Relaxed structures: Mg4PtSi2

Films of Mg4PtSi2 with (11-20) faces were cut to different thicknesses. Each has the bulk's composition, and bare surfaces. Indices refer to the conventional cell of the ordered crystal (R-3m). The in-plane lattice was held at the bulk's, and all atoms relaxed.

The (11-20) surface of Mg4PtSi2 (R-3m), 4.4 Å film, relaxed in r2SCAN:
14
Lattice="8.7925 0.0042 0 -2.2018 7.2895 0 0 0 15.1962" pbc="T T F"
Mg 2.897 2.178 6.546
Si 5.397 3.029 6.461
Si 1.194 4.264 6.461
Mg 3.694 5.115 6.546
Pt -1.101 3.645 6.609
Mg 7.165 1.062 6.814
Mg -0.574 6.232 6.814
Mg 0.527 2.587 8.383
Mg 6.064 4.707 8.383
Pt 0 0 8.587
Si 2.295 0.619 8.735
Mg 4.795 1.471 8.65
Mg 1.796 5.823 8.65
Si 4.296 6.674 8.735

The (11-20) surface of Mg4PtSi2 (R-3m), 4.4 Å film, relaxed in PBEsol:
14
Lattice="8.7724 0.0005 0 -2.1998 7.2829 0 0 0 15.1962" pbc="T T F"
Si 5.391 3.028 6.452
Si 1.182 4.255 6.452
Mg 2.879 2.165 6.552
Pt -1.1 3.641 6.595
Mg 3.694 5.118 6.552
Mg 7.179 1.05 6.789
Mg -0.606 6.234 6.789
Mg 0.494 2.592 8.407
Mg 6.079 4.691 8.407
Pt 0 0 8.601
Mg 4.793 1.476 8.644
Mg 1.779 5.807 8.644
Si 2.282 0.614 8.744
Si 4.291 6.669 8.744

The (11-20) surface of Mg4PtSi2 (R-3m), 6.6 Å film, relaxed in r2SCAN:
21
Lattice="8.7925 0.0042 0 -2.2018 7.2895 0 0 0 17.3924" pbc="T T F"
Si 5.421 3.023 6.415
Si 1.169 4.271 6.415
Mg 2.874 2.235 6.54
Pt -1.101 3.645 6.533
Mg 3.717 5.058 6.54
Mg 7.284 1.111 6.819
Mg -0.693 6.182 6.819
Pt 0 0 8.696
Si 2.294 0.705 8.696
Mg 4.847 1.528 8.696
Mg 0.362 2.834 8.696
Mg 6.229 4.46 8.696
Mg 1.744 5.766 8.696
Si 4.297 6.588 8.696
Mg 7.284 1.111 10.574
Mg -0.693 6.182 10.574
Mg 2.874 2.235 10.852
Pt -1.101 3.645 10.86
Mg 3.717 5.058 10.852
Si 5.421 3.023 10.977
Si 1.169 4.271 10.977

The (11-20) surface of Mg4PtSi2 (R-3m), 6.6 Å film, relaxed in PBEsol:
21
Lattice="8.7724 0.0005 0 -2.1998 7.2829 0 0 0 17.3924" pbc="T T F"
Si 5.415 3.017 6.411
Si 1.158 4.266 6.411
Mg 2.865 2.217 6.532
Pt -1.1 3.641 6.524
Mg 3.708 5.066 6.532
Mg 7.296 1.089 6.782
Mg -0.724 6.195 6.782
Pt 0 0 8.696
Si 2.28 0.714 8.696
Mg 4.855 1.528 8.696
Mg 0.342 2.825 8.696
Mg 6.231 4.458 8.696
Mg 1.718 5.755 8.696
Si 4.292 6.569 8.696
Mg 7.296 1.089 10.61
Mg -0.724 6.195 10.61
Mg 2.865 2.217 10.861
Pt -1.1 3.641 10.868
Mg 3.708 5.066 10.861
Si 5.415 3.017 10.982
Si 1.158 4.266 10.982

The (11-20) surface of Mg4PtSi2 (R-3m), 8.8 Å film, relaxed in r2SCAN:
28
Lattice="8.7925 0.0042 0 -2.2018 7.2895 0 0 0 19.5886" pbc="T T F"
Si 5.428 3.026 6.435
Si 1.163 4.267 6.435
Mg 2.882 2.233 6.528
Mg 3.709 5.061 6.528
Pt -1.101 3.645 6.605
Mg 7.27 1.095 6.781
Mg -0.679 6.198 6.781
Si 2.289 0.688 8.636
Si 4.302 6.605 8.636
Pt 0 0 8.663
Mg 4.872 1.51 8.692
Mg 0.346 2.776 8.706
Mg 6.245 4.518 8.706
Mg 1.718 5.783 8.692
Mg 7.346 0.873 10.883
Mg 2.819 2.138 10.896
Pt -1.101 3.645 10.926
Mg 3.771 5.155 10.896
Mg -0.755 6.421 10.883
Si 5.403 2.96 10.952
Si 1.188 4.333 10.952
Mg 0.422 2.554 12.808
Mg 6.169 4.74 12.808
Pt 0 0 12.983
Mg 4.809 1.416 13.061
Mg 1.781 5.878 13.061
Si 2.263 0.623 13.153
Si 4.327 6.671 13.153

The (11-20) surface of Mg4PtSi2 (R-3m), 8.8 Å film, relaxed in PBEsol:
28
Lattice="8.7724 0.0005 0 -2.1998 7.2829 0 0 0 19.5886" pbc="T T F"
Si 5.421 3.028 6.436
Si 1.152 4.256 6.436
Mg 2.874 2.217 6.532
Mg 3.699 5.067 6.532
Pt -1.1 3.641 6.597
Mg 7.281 1.078 6.75
Mg -0.709 6.205 6.75
Si 2.279 0.686 8.64
Si 4.293 6.598 8.64
Pt 0 0 8.662
Mg 4.874 1.51 8.694
Mg 0.322 2.765 8.712
Mg 6.251 4.518 8.712
Mg 1.699 5.774 8.694
Mg 7.351 0.877 10.877
Mg 2.799 2.132 10.894
Si 5.393 2.956 10.949
Pt -1.1 3.641 10.927
Si 1.179 4.327 10.949
Mg 3.774 5.151 10.894
Mg -0.778 6.407 10.877
Mg 0.391 2.564 12.839
Mg 6.181 4.719 12.839
Pt 0 0 12.992
Mg 4.799 1.425 13.056
Mg 1.774 5.858 13.056
Si 2.252 0.614 13.153
Si 4.321 6.669 13.153

The (11-20) surface of Mg4PtSi2 (R-3m), 11.0 Å film, relaxed in r2SCAN:
35
Lattice="8.7925 0.0042 0 -2.2018 7.2895 0 0 0 21.7848" pbc="T T F"
Si 5.429 3.015 6.427
Si 1.162 4.279 6.427
Mg 2.875 2.24 6.563
Pt -1.101 3.645 6.563
Mg 3.715 5.054 6.563
Mg 7.285 1.101 6.818
Mg -0.694 6.192 6.818
Pt 0 0 8.708
Si 2.288 0.685 8.673
Mg 4.873 1.502 8.701
Mg 0.356 2.792 8.691
Mg 6.235 4.501 8.691
Mg 1.718 5.791 8.701
Si 4.303 6.609 8.673
Mg 7.39 0.942 10.892
Mg 2.802 2.181 10.892
Si 5.416 2.978 10.892
Pt -1.101 3.645 10.892
Si 1.175 4.316 10.892
Mg 3.789 5.112 10.892
Mg -0.8 6.352 10.892
Pt 0 0 13.077
Si 2.288 0.685 13.112
Mg 4.873 1.502 13.084
Mg 0.356 2.792 13.094
Mg 6.235 4.501 13.094
Mg 1.718 5.791 13.084
Si 4.303 6.609 13.112
Mg 7.285 1.101 14.967
Mg -0.694 6.192 14.967
Mg 2.875 2.24 15.221
Pt -1.101 3.645 15.221
Mg 3.715 5.054 15.221
Si 5.429 3.015 15.358
Si 1.162 4.279 15.358

The (11-20) surface of Mg4PtSi2 (R-3m), 11.0 Å film, relaxed in PBEsol:
35
Lattice="8.7724 0.0005 0 -2.1998 7.2829 0 0 0 21.7848" pbc="T T F"
Si 5.42 3.015 6.425
Si 1.153 4.268 6.425
Mg 2.865 2.226 6.573
Pt -1.1 3.641 6.553
Mg 3.707 5.058 6.573
Mg 7.287 1.086 6.793
Mg -0.714 6.198 6.793
Pt 0 0 8.707
Si 2.279 0.681 8.684
Mg 4.874 1.504 8.701
Mg 0.332 2.782 8.692
Mg 6.241 4.502 8.692
Mg 1.699 5.78 8.701
Si 4.293 6.603 8.684
Mg 7.391 0.942 10.892
Mg 2.795 2.178 10.892
Si 5.407 2.976 10.892
Pt -1.1 3.641 10.892
Si 1.166 4.307 10.892
Mg 3.778 5.106 10.892
Mg -0.819 6.342 10.892
Pt 0 0 13.078
Si 2.279 0.681 13.101
Mg 4.874 1.504 13.084
Mg 0.332 2.782 13.093
Mg 6.241 4.502 13.093
Mg 1.699 5.78 13.084
Si 4.293 6.603 13.101
Mg 7.287 1.086 14.992
Mg -0.714 6.198 14.992
Mg 2.865 2.226 15.212
Pt -1.1 3.641 15.232
Mg 3.707 5.058 15.212
Si 5.42 3.015 15.36
Si 1.153 4.268 15.36
